Triclinic Ga4AlInN2As4 from first principles

Ga4AlInN2As4 was modelled from Ga2AlNAs2 (Cm; itself made from GaAs by substitution) by replacing 50% of the Al by In in an ordered pattern.

Structure relaxed by r2SCAN in a DFT program. Relaxed separately: the hybrid HSE06 and PBEsol.

Computing times, on virtual CPUs of a shared AMD EPYC server
Method | k-points | One run
r2SCAN | 5×6×6 | 3.8 min on 1 CPU
PBEsol | 5×6×6 | 2.6 min on 1 CPU
r2SCAN+rVV10 | 5×6×6 | 2.7 min on 8 CPUs
HSE06 | 5×6×6 | 2.3 min on 8 CPUs
HSE12 | 5×6×6 | 2.3 min on 8 CPUs
One run is the wall time to compute the 12-atom cell from scratch, at fixed geometry with those k-points, plus any analysis of its bands, orbitals and charges, which differs between methods.

HSE06 tends to make a metal's bands too wide and its moments too large, so a GGA is often nearer to measurement. The density of states is a broadened average over interpolated bands, and can be 20% or more from the value at the Fermi level itself.

data_Ga4AlInN2As4
_symmetry_space_group_name_H-M 'P1'
_symmetry_Int_Tables_number 1
_cell_length_a 6.484
_cell_length_b 6.501
_cell_length_c 6.575
_cell_angle_alpha 60.62
_cell_angle_beta 81.09
_cell_angle_gamma 71.3
loop_
_atom_site_label
_atom_site_fract_x
_atom_site_fract_y
_atom_site_fract_z
N1 0.1296 0.9781 0.3133
N2 0.6274 0.446 0.3378
In1 0.0151 0.7024 0.6243
Al1 0.5215 0.2137 0.6079
Ga1 0.0178 0.9973 0.0457
Ga2 0.5163 0.4843 0.0561
Ga3 0.9709 0.3033 0.334
Ga4 0.466 0.8194 0.3256
As1 0.1256 0.6164 0.0288
As2 0.6261 0.1217 0.9991
As3 0.6006 0.7965 0.6656
As4 0.1331 0.2709 0.6619

Property | Method and value
Formation energy (eV/atom) | r2SCAN gives −0.345, HSE06 gives −0.301, PBEsol gives −0.234
Volume per atom (Å³) | r2SCAN gives 19.07, HSE06 gives 19.08, PBEsol gives 18.93
Bulk modulus (GPa) | PBEsol gives 85
Density of states within 0.4 eV of E_F (states/eV per atom) | r2SCAN gives 0.04, HSE06 gives 0.02, PBEsol gives 0.07
Shear modulus (GPa) | PBEsol gives 45

It has no band gap in r2SCAN. It has none in HSE06 either.

At 0 K, r2SCAN finds no imaginary vibration at the zone centre. Its r2SCAN energy of mixing from Ga2AlNAs2 and Ga2InNAs2 in the Cm structure is +7 meV/atom.